Relaxed structures: ZrTi2SnS8

The amount of Cl in ZrTi2SnS8 was varied, by putting it in place of one S atom (site 4 of 4) in cells of 24 and 12 atoms. In each cell the atoms and the lattice relaxed.

Cl substituting for S (site 4 of 4) in ZrTi2SnS8 (C2/m), 6.25% Cl, relaxed in PBE+D3(BJ) (VASP):
24
Lattice="0.0001 7.0161 0 -1.5331 3.508 5.9837 11.7114 1.7541 -0.0455" pbc="T T T"
Zr 11.674 1.779 -0.038
Zr 11.674 5.237 -0.038
S 9.912 3.508 0.4
S 10.009 7.016 0.554
S 7.052 1.753 0.83
S 7.052 5.265 0.828
Ti 5.469 3.503 1.492
Ti 5.471 7.014 1.474
S 3.902 5.263 2.163
S 3.91 8.771 2.155
S 0.956 3.463 2.359
S 0.956 7.062 2.359
Sn 10.826 3.508 2.741
Sn -0.723 5.262 3.022
S 9.223 5.252 3.593
S 9.223 8.781 3.593
S 6.299 3.509 3.812
S 6.302 7.018 3.81
Ti 4.742 5.262 4.491
Ti 4.725 8.765 4.497
S 3.158 7.014 5.14
S 3.155 10.528 5.141
S 0.187 5.262 5.433
Cl 0.231 8.77 5.422

Cl substituting for S (site 4 of 4) in ZrTi2SnS8 (C2/m), 12.5% Cl, relaxed in PBE+D3(BJ) (VASP):
12
Lattice="0 -3.4853 0 1.5608 0 -6.0403 11.744 1.7427 -0.0911" pbc="T T T"
Zr 13.275 -1.743 -6.115
S 11.524 0 -5.647
S 8.636 -1.743 -5.209
Ti 7.055 0 -4.548
S 5.478 -1.743 -3.854
S 2.491 0 -3.672
Sn 12.419 0 -3.308
S 10.803 -1.743 -2.413
S 7.872 0 -2.2
Ti 6.3 -1.743 -1.513
S 4.719 0 -0.847
Cl 1.781 -1.743 -0.574
